Relaxed structures: Li2Sb

In Li2Sb, one Sb atom in 12 (11-fold site) was replaced by Ga, Ge or As. All runs used one cell of 36 atoms, in which the atoms and the lattice relaxed.

Li2Sb (P-62c), relaxed in r2SCAN:
{"group": "P-62c", "cell": {"a": 7.911, "c": 6.624}, "sites": [["Li", "6g", 0, 0.2864, 0], ["Li", "6h", 0.0107, 0.6375, 0.25], ["Sb", "2b", 0, 0, 0.25], ["Sb", "4f", "1/3", "2/3", 0.5285]]}

Li2Sb (P-62c), relaxed in PBEsol:
{"group": "P-62c", "cell": {"a": 7.847, "c": 6.502}, "sites": [["Li", "6g", 0, 0.7114, 0], ["Li", "6h", 0.0102, 0.3722, 0.25], ["Sb", "2b", 0, 0, 0.25], ["Sb", "4f", "1/3", "2/3", 0.5244]]}

Ga substituting for Sb (11-fold site) in Li2Sb (P-62c), 1 in 12, spin-polarized, relaxed in r2SCAN:
36
Lattice="7.8972 0 0 -3.9486 6.8392 0 0 0 13.2608" pbc="T T T"
Li 3.041 0.031 1.653
Li 6.35 2.618 1.653
Li 2.455 4.19 1.653
Ga 0 0 1.937
Sb 3.949 2.28 3.302
Li 5.508 0.008 3.378
Li 1.202 2.066 3.378
Li 5.137 4.766 3.378
Sb 0 4.559 3.499
Sb 0 0 4.754
Li 2.911 0.091 4.945
Li 6.363 2.476 4.945
Li 2.572 4.273 4.945
Sb 0 4.559 6.434
Li 5.683 0.005 6.631
Li 1.111 1.915 6.631
Sb 3.949 2.28 6.607
Li 5.052 4.919 6.631
Li 2.956 0.038 8.293
Li 6.386 2.541 8.293
Li 2.504 4.26 8.293
Sb 0 0 8.478
Sb 3.949 2.28 9.917
Li 5.522 0.006 9.951
Li 1.193 2.054 9.951
Li 5.131 4.779 9.951
Sb 0 4.559 10.145
Sb 0 0 11.443
Li 2.926 0.094 11.589
Li 6.353 2.487 11.589
Li 2.568 4.258 11.589
Sb 0 4.559 13.085
Li 5.678 0.007 13.233
Li 1.115 1.918 13.233
Sb 3.949 2.28 13.229
Li 5.052 4.914 13.233

Ga substituting for Sb (11-fold site) in Li2Sb (P-62c), 1 in 12, spin-polarized, relaxed in PBEsol:
36
Lattice="7.8153 0 0 -3.9077 6.7683 0 0 0 13.0345" pbc="T T T"
Li 5.608 0 0.002
Li 1.104 1.912 0.002
Li -2.804 4.856 0.002
Li 2.985 0.01 1.628
Li 6.314 2.58 1.628
Li 2.424 4.178 1.628
Ga 0 0 1.856
Li 5.454 0.001 3.283
Li 1.182 2.045 3.283
Sb 3.908 2.256 3.271
Li 5.087 4.722 3.283
Sb 0 4.512 3.411
Sb 0 0 4.67
Li 2.879 0.053 4.862
Li 6.33 2.467 4.862
Li 2.514 4.248 4.862
Sb 0 4.512 6.421
Li 5.618 0.005 6.52
Li 1.103 1.901 6.52
Sb 3.908 2.256 6.49
Li 5.002 4.863 6.52
Li 2.919 0.009 8.152
Li 6.349 2.524 8.152
Li 2.456 4.236 8.152
Sb 0 0 8.316
Li 5.469 0.005 9.785
Li 1.178 2.029 9.785
Sb 3.908 2.256 9.765
Li 5.076 4.733 9.785
Sb 0 4.512 9.862
Sb 0 0 11.283
Li 2.889 0.054 11.399
Li 6.324 2.475 11.399
Li 2.51 4.24 11.399
Sb 0 4.512 12.879
Sb 3.908 2.256 12.99

Ge substituting for Sb (11-fold site) in Li2Sb (P-62c), 1 in 12, relaxed in r2SCAN:
36
Lattice="7.9122 0 0 -3.9561 6.8522 0 0 0 13.0363" pbc="T T T"
Li 5.721 0.004 0.125
Li 1.081 1.891 0.125
Li 5.035 4.966 0.125
Sb -0.01 4.571 0.171
Li 2.805 0.057 1.672
Li 6.448 2.415 1.672
Li 2.584 4.39 1.672
Ge 7.902 0.003 1.811
Sb -0.01 4.571 3.08
Li 5.589 0.007 3.153
Li 1.149 2.005 3.153
Li 5.099 4.851 3.153
Sb 3.946 2.287 3.447
Sb 7.902 0.003 4.656
Li -1.404 2.564 4.838
Li 2.424 4.368 4.838
Li -1.052 6.782 4.838
Sb 3.946 2.287 6.367
Li 5.677 0.004 6.475
Li 1.103 1.93 6.475
Li 5.058 4.928 6.475
Sb -0.01 4.571 6.684
Li 2.922 0.086 8.155
Li 6.364 2.501 8.155
Li 2.551 4.274 8.155
Sb 7.902 0.003 8.337
Sb -0.01 4.571 9.604
Li 5.525 0.003 9.817
Li 1.177 2.062 9.817
Li 5.135 4.798 9.817
Sb 3.946 2.287 9.982
Sb 7.902 0.003 11.287
Li -1.41 2.577 11.464
Li 2.416 4.356 11.464
Li -1.037 6.78 11.464
Sb 3.946 2.287 12.904

Ge substituting for Sb (11-fold site) in Li2Sb (P-62c), 1 in 12, relaxed in PBEsol:
36
Lattice="7.8265 0 0 -3.9132 6.7779 0 0 0 12.855" pbc="T T T"
Li 1.077 1.896 0.107
Sb -0.01 4.522 0.052
Li 4.998 4.893 0.107
Li 1.72 6.777 0.107
Li 2.794 0.032 1.632
Li 6.389 2.417 1.632
Li 2.526 4.338 1.632
Ge 7.816 0.003 1.762
Li 5.515 0.008 3.122
Li 1.145 1.994 3.122
Sb -0.01 4.522 3.056
Li 5.05 4.786 3.122
Sb 3.903 2.263 3.433
Sb 7.816 0.003 4.61
Li -1.38 2.541 4.784
Li 2.39 4.325 4.784
Li -1.04 6.699 4.784
Li 5.603 0.002 6.39
Li 1.095 1.92 6.39
Sb 3.903 2.263 6.362
Li 5.011 4.865 6.39
Sb -0.01 4.522 6.475
Li 2.888 0.048 8.033
Li 6.329 2.491 8.033
Li 2.492 4.249 8.033
Sb 7.816 0.003 8.193
Sb -0.01 4.522 9.494
Li 1.157 2.035 9.683
Li 5.079 4.755 9.683
Li 1.56 6.776 9.683
Sb 3.903 2.263 9.867
Sb 7.816 0.003 11.175
Li -1.389 2.543 11.299
Li 2.393 4.317 11.299
Li -1.035 6.706 11.299
Sb 3.903 2.263 12.798

As substituting for Sb (11-fold site) in Li2Sb (P-62c), 1 in 12, relaxed in r2SCAN:
{"group": "P-6", "cell": {"a": 7.864, "c": 13.139}, "sites": [["As", "1a", 0, 0, 0], ["Li", "3j", 0.3617, 0.0088, 0], ["Li", "3k", 0.3742, 0.0113, 0.5], ["Li", "6l", 0.0003, 0.7237, 0.119], ["Li", "6l", 0.0112, 0.3743, 0.2495], ["Li", "6l", 0.2874, 0.2873, 0.3737], ["Sb", "1b", 0, 0, 0.5], ["Sb", "2g", 0, 0, 0.2487], ["Sb", "2h", "1/3", "2/3", 0.1109], ["Sb", "2h", "1/3", "2/3", 0.3887], ["Sb", "2i", "2/3", "1/3", 0.1361], ["Sb", "2i", "2/3", "1/3", 0.3589]]}

As substituting for Sb (11-fold site) in Li2Sb (P-62c), 1 in 12, relaxed in PBEsol:
{"group": "P-6", "cell": {"a": 7.804, "c": 12.907}, "sites": [["As", "1a", 0, 0, 0], ["Li", "3j", 0.3602, 0.0082, 0], ["Li", "3k", 0.3732, 0.0109, 0.5], ["Li", "6l", 0.0003, 0.7205, 0.1189], ["Li", "6l", 0.0105, 0.373, 0.2496], ["Li", "6l", 0.2887, 0.2887, 0.3735], ["Sb", "1b", 0, 0, 0.5], ["Sb", "2g", 0, 0, 0.2475], ["Sb", "2h", "1/3", "2/3", 0.113], ["Sb", "2h", "1/3", "2/3", 0.3867], ["Sb", "2i", "2/3", "1/3", 0.1345], ["Sb", "2i", "2/3", "1/3", 0.3613]]}
